Crystal record: W2Mo5CrN8 (Pm)

The starting structure is that of MoN (P6_3/mmc), with 1/8 of the Mo replaced by Cr and 1/4 of the Mo replaced by W in one ordered arrangement.

Structure relaxed by PBEsol in the program VASP. Also run on that structure: MS2 (VASP). Relaxed separately: the machine-learned potential SevenNet-0.

Computing times, on virtual CPUs of a shared server
Method | k-points | One run
PBEsol (VASP) | 7×11×3 | 3.8 min on 4 CPUs
MS2 (VASP) | 7×11×3 | 9.6 min on 2 CPUs
SevenNet-0 | n/a | under 1 s on 1 CPU
One run is the wall time to compute the 16-atom cell from scratch, at fixed geometry with those k-points, plus any analysis of its bands, orbitals and charges, which differs between methods.

The properties listed below are for a state with no moment on Cr. The density of states is a broadened average over interpolated bands, and can be 20% or more from the value at the Fermi level itself. The k-mesh alone can make changes of about 3% in the density of states, so its trend here is hardly resolved.

The crystal is monoclinic, Pm (No. 6), with a = 4.894 Å, b = 2.820 Å, c = 11.214 Å, β = 90.0°. Its sites are N 1a (0.339, 0, 0.3798), 1b (0.167, 1/2, 0.6261), 1b (0.167, 1/2, 0.8678), 1a (0.335, 0, 0.1314), 1b (0.829, 1/2, 0.3754), 1a (0.664, 0, 0.6221), 1a (0.666, 0, 0.8687), 1b (0.830, 1/2, 0.1306); Cr 1b (0.505, 1/2, 0.4978); Mo 1a (0.001, 0, 0.2534), 1a (0.999, 0, 0.4986), 1a (0.000, 0, 0.0013), 1b (0.499, 1/2, 0.2559), 1b (0.501, 1/2, 0.7439); W 1a (0.997, 0, 0.7467), 1b (0.500, 1/2, 0.0004).

At 0 K, SevenNet-0 finds it unstable against strain.

Property | PBEsol | SevenNet-0 | MS2
Formation energy (eV/atom) | −0.581 | −0.401 | n/a
Volume per atom (Å³) | 9.67 | 10.14 | n/a
Density of states within 0.4 eV of E_F (states/eV per atom) | 0.44 | n/a | 0.39

It has no band gap in PBEsol, and the states at the Fermi level are mainly Mo d and Cr d.